Computed properties of PtPdGe2 (P21/m)

The starting structure is that of PdGe (Pnma), with 1/2 of the Pd replaced by Pt in one ordered arrangement.

How was it computed?
GPAW relaxed the cell in PBEsol, with GPAW's PBE PAW data sets, plane waves to 500 eV, Gaussian smearing of 0.1 eV. A copy was also relaxed with the machine-learned potential PET-OMat-S.

Computing times, on virtual CPUs of a shared server
Method | k-points | One run
PBEsol (GPAW) | 7×10×6 | 2.7 min on 4 CPUs
PET-OMat-S | n/a | under 1 s on 1 CPU
One run is the wall time to compute the 8-atom cell from scratch, at fixed geometry with those k-points, plus any analysis of its bands, orbitals and charges, which differs between methods.

The density of states is a broadened average over interpolated bands, and can be 20% or more from the value at the Fermi level itself. The k-mesh alone can make changes of about 3% in the density of states, so its trend here is hardly resolved.

Where are the atoms?
The crystal is monoclinic (P21/m). Its primitive cell in POSCAR format:
PtPdGe2
1.0
0 -0.012 5.7323
-3.6451 0 0
0 -6.1325 -0.0005
Ge Pd Pt
4 2 2
Direct
0.8135 0.75 0.5854
0.1865 0.25 0.4146
0.3151 0.75 0.9151
0.6849 0.25 0.0849
0.9959 0.75 0.1888
0.0041 0.25 0.8112
0.4967 0.75 0.3074
0.5033 0.25 0.6926

What is known of its stability?
At 0 K, PET-OMat-S finds no imaginary vibration in a supercell of 64 atoms.

What does the calculation predict?
Property | Method and value
Formation energy (eV/atom) | PBEsol gives −0.530, PET-OMat-S gives −0.469
Volume per atom (Å³) | PBEsol gives 16.02, PET-OMat-S gives 16.76
Bulk modulus (GPa) | PET-OMat-S gives 132
Density of states at E_F (states/eV per atom) | PBEsol gives 0.26

It has no band gap in PBEsol.